Relaxed structures: SnO2

Films of SnO2 with (001) faces were cut to different thicknesses. Each has the bulk's composition, and bare surfaces. The in-plane lattice was held at the bulk's, and all atoms relaxed.

The (001) surface of SnO2 (P42/mnm), 4.8 Å film, relaxed in PBEsol (Quantum ESPRESSO):
9
Lattice="4.7707 0 0 0 4.7707 0 0 0 16.2165" pbc="T T F"
O 3.762 1.008 6.407
O 1.008 3.762 6.407
Sn 2.385 2.385 6.601
Sn 0 0 8.108
O 1.413 1.413 8.108
O 3.358 3.358 8.108
Sn 2.385 2.385 9.615
O 3.762 1.008 9.81
O 1.008 3.762 9.81

The (001) surface of SnO2 (P42/mnm), 6.4 Å film, relaxed in PBEsol (Quantum ESPRESSO):
12
Lattice="4.7707 0 0 0 4.7707 0 0 0 17.8248" pbc="T T F"
O 3.74 1.031 6.351
O 1.031 3.74 6.351
Sn 2.385 2.385 6.812
Sn 0 0 7.836
O 1.412 1.412 8.25
O 3.358 3.358 8.25
O 3.798 0.973 9.575
O 0.973 3.798 9.575
Sn 2.385 2.385 9.988
Sn 0 0 11.013
O 1.354 1.354 11.474
O 3.417 3.417 11.474

The (001) surface of SnO2 (P42/mnm), 8.0 Å film, relaxed in PBEsol (Quantum ESPRESSO):
15
Lattice="4.7707 0 0 0 4.7707 0 0 0 19.4331" pbc="T T F"
O 3.763 1.007 6.388
O 1.007 3.763 6.388
Sn 2.385 2.385 6.658
Sn 0 0 8.015
O 1.433 1.433 8.15
O 3.338 3.338 8.15
O 3.85 0.921 9.717
Sn 2.385 2.385 9.717
O 0.921 3.85 9.717
O 1.433 1.433 11.283
O 3.338 3.338 11.283
Sn 0 0 11.418
Sn 2.385 2.385 12.775
O 3.763 1.007 13.045
O 1.007 3.763 13.045

The (001) surface of SnO2 (P42/mnm), 9.6 Å film, relaxed in PBEsol (Quantum ESPRESSO):
18
Lattice="4.7707 0 0 0 4.7707 0 0 0 21.0414" pbc="T T F"
O 3.755 1.016 6.375
O 1.016 3.755 6.375
Sn 2.385 2.385 6.735
Sn 0 0 7.934
O 1.43 1.43 8.209
O 3.341 3.341 8.209
O 3.84 0.931 9.64
O 0.931 3.84 9.64
Sn 2.385 2.385 9.841
Sn 0 0 11.2
O 1.455 1.455 11.402
O 3.316 3.316 11.402
O 3.815 0.955 12.833
O 0.955 3.815 12.833
Sn 2.385 2.385 13.107
Sn 0 0 14.306
O 1.369 1.369 14.667
O 3.402 3.402 14.667
